Relaxed structures: PdHg

Films of PdHg with (001) faces were cut to different thicknesses. Each has the bulk's composition, and bare surfaces. The in-plane lattice was held at the bulk's, and all atoms relaxed.

The (001) surface of PdHg (P213), 5.2 Å film, relaxed in r2SCAN:
8
Lattice="5.2525 0 0 0 5.2525 0 0 0 16.6037" pbc="T T F"
Hg 1.7 1.79 6.653
Hg 3.553 4.417 6.653
Pd 4.358 1.758 7.31
Pd 0.894 4.384 7.31
Pd 1.732 0.868 9.294
Pd 3.52 3.495 9.294
Hg 4.326 0.836 9.951
Hg 0.926 3.462 9.951

The (001) surface of PdHg (P213), 5.2 Å film, relaxed in PBEsol:
8
Lattice="5.1951 0 0 0 5.1951 0 0 0 16.6037" pbc="T T F"
Hg 1.761 1.841 6.687
Hg 3.434 4.438 6.688
Pd 4.392 1.782 7.339
Pd 0.803 4.379 7.338
Pd 1.795 0.816 9.265
Pd 3.4 3.413 9.265
Hg 4.359 0.757 9.916
Hg 0.836 3.354 9.916

The (001) surface of PdHg (P213), 7.8 Å film, relaxed in r2SCAN:
12
Lattice="5.2525 0 0 0 5.2525 0 0 0 19.2013" pbc="T T F"
Hg 1.207 1.919 6.617
Hg 3.033 4.591 6.74
Pd 0.382 4.54 7.192
Pd 3.875 2.06 7.553
Pd 1.987 0.586 9.12
Hg 0.676 3.063 9.501
Hg 4.577 0.436 9.7
Pd 3.265 3.212 10.081
Pd 1.378 4.686 11.648
Pd 4.871 1.914 12.009
Hg 2.22 1.965 12.461
Hg 4.046 4.545 12.584

The (001) surface of PdHg (P213), 7.8 Å film, relaxed in PBEsol:
12
Lattice="5.1951 0 0 0 5.1951 0 0 0 19.2013" pbc="T T F"
Hg 1.255 1.953 6.656
Hg 2.955 4.482 6.821
Pd 0.335 4.578 7.234
Pd 3.881 1.964 7.563
Pd 1.986 0.581 9.161
Hg 0.644 3.018 9.453
Hg 4.551 0.421 9.749
Pd 3.209 3.179 10.04
Pd 1.314 4.562 11.638
Pd 4.86 1.98 11.968
Hg 2.24 1.885 12.38
Hg 3.94 4.55 12.545

The (001) surface of PdHg (P213), 10.4 Å film, relaxed in r2SCAN:
16
Lattice="5.2525 0 0 0 5.2525 0 0 0 21.7988" pbc="T T F"
Hg 1.605 2.185 6.44
Pd 0.818 4.844 6.789
Hg 3.458 4.559 7.06
Pd 4.308 1.945 7.584
Pd 1.984 0.916 9.019
Hg 0.838 3.519 9.192
Pd 3.453 3.404 9.987
Hg 4.546 0.806 10.084
Hg 1.92 1.821 11.714
Pd 0.827 4.475 11.811
Hg 3.464 4.36 12.607
Pd 4.61 1.71 12.78
Pd 1.682 0.681 14.214
Hg 0.831 3.32 14.739
Pd 3.444 3.035 15.01
Hg 4.232 0.441 15.358

The (001) surface of PdHg (P213), 10.4 Å film, relaxed in PBEsol:
16
Lattice="5.1951 0 0 0 5.1951 0 0 0 21.7988" pbc="T T F"
Hg 1.637 2.17 6.51
Pd 0.791 4.804 6.815
Hg 3.404 4.483 7.175
Pd 4.288 1.894 7.612
Pd 1.949 0.897 9.04
Hg 0.812 3.478 9.2
Pd 3.404 3.386 9.993
Hg 4.495 0.806 10.109
Hg 1.897 1.792 11.69
Pd 0.806 4.407 11.806
Hg 3.409 4.315 12.599
Pd 4.547 1.7 12.759
Pd 1.691 0.704 14.186
Hg 0.807 3.31 14.624
Pd 3.388 2.989 14.984
Hg 4.235 0.428 15.289
